Relaxed structures: Fe6GaSi

In Fe6GaSi, every Ga atom was replaced by Al, Zn or In. Each began in the structure of Fe6GaSi, and the atoms and the lattice relaxed within its symmetry.

Fe6GaSi (P-6m2), spin-polarized, relaxed in PBEsol (VASP):
{"group": "P-6m2", "cell": {"a": 5.027, "c": 4.091}, "sites": [["Fe", "3j", 0.5026, 0.0051, 0], ["Fe", "3k", 0.3438, 0.1719, 0.5], ["Ga", "1a", 0, 0, 0], ["Si", "1d", "1/3", "2/3", 0.5]]}

Fe6GaSi (P-6m2), spin-polarized, relaxed in r2SCAN-L (VASP):
{"group": "P-6m2", "cell": {"a": 5.083, "c": 4.154}, "sites": [["Fe", "3j", 0.5022, 0.0045, 0], ["Fe", "3k", 0.3444, 0.1722, 0.5], ["Ga", "1a", 0, 0, 0], ["Si", "1d", "1/3", "2/3", 0.5]]}

Fe6InSi (P-6m2), spin-polarized, relaxed in r2SCAN-L (VASP):
{"group": "P-6m2", "cell": {"a": 5.253, "c": 4.216}, "sites": [["Fe", "3j", 0.502, 0.0041, 0], ["Fe", "3k", 0.3622, 0.1811, 0.5], ["In", "1a", 0, 0, 0], ["Si", "1d", "1/3", "2/3", 0.5]]}
